Monoclinic Mg4CdHgAs4 from first principles

This crystal was derived from Mg4CdZnAs4 (Pm; itself made from Mg2ZnAs2 by substitution) by replacing Zn by Hg.

We optimised the atoms and lattice with plane-wave PBEsol in VASP, keeping the symmetry. We then ran the hybrid HSE06@PBE (GPAW) and r2SCAN (GPAW) on the result. For comparison we relaxed it with the machine-learned potential MACE-MPA-0.

Computing times, on virtual CPUs of a shared server
Method | k-points | One run
PBEsol (VASP) | 4×7×4 | not given
r2SCAN (GPAW) | 4×7×4 | 5.4 min on 8 CPUs
HSE06@PBE (GPAW) | 3×4×2 | 3.4 min on 2 CPUs
MACE-MPA-0 | n/a | under 1 s on 1 CPU
One run is the wall time to compute the 10-atom cell from scratch, at fixed geometry with those k-points, plus any analysis of its bands, orbitals and charges, which differs between methods.

Spin-orbit coupling is left out of the properties listed below, though the crystal holds Hg.

{"space_group": "Pm (No. 6)", "abc_angstrom": [6.817, 4.274, 7.354], "angles": [90, 90.36, 90], "sites": [["Mg", "1b", 0, 0.5, 0.9944], ["Mg", "1b", 0.6358, 0.5, 0.3276], ["Mg", "1a", 0.9907, 0, 0.5072], ["Mg", "1a", 0.6308, 0, 0.8374], ["Hg", "1a", 0.3845, 0, 0.1752], ["As", "1b", 0.2115, 0.5, 0.3273], ["As", "1a", 0.7919, 0, 0.168], ["As", "1a", 0.2193, 0, 0.8348], ["As", "1b", 0.7709, 0.5, 0.6665], ["Cd", "1b", 0.3646, 0.5, 0.6617]]}

Property | Method and value
Band gap (eV) | PBEsol gives 0.12, HSE06@PBE gives 0.65, r2SCAN gives 0.54
Formation energy (eV/atom) | PBEsol gives −0.390, MACE-MPA-0 gives −0.367
Volume per atom (Å³) | PBEsol gives 21.43, MACE-MPA-0 gives 22.42
Bulk modulus (GPa) | MACE-MPA-0 gives 49
Highest TO phonon at Γ (cm⁻¹) | PBEsol gives 275, MACE-MPA-0 gives 235

The PBEsol gap is so narrow that the bands may be crossed or inverted.

At 0 K, PBEsol finds no imaginary vibration at the zone centre.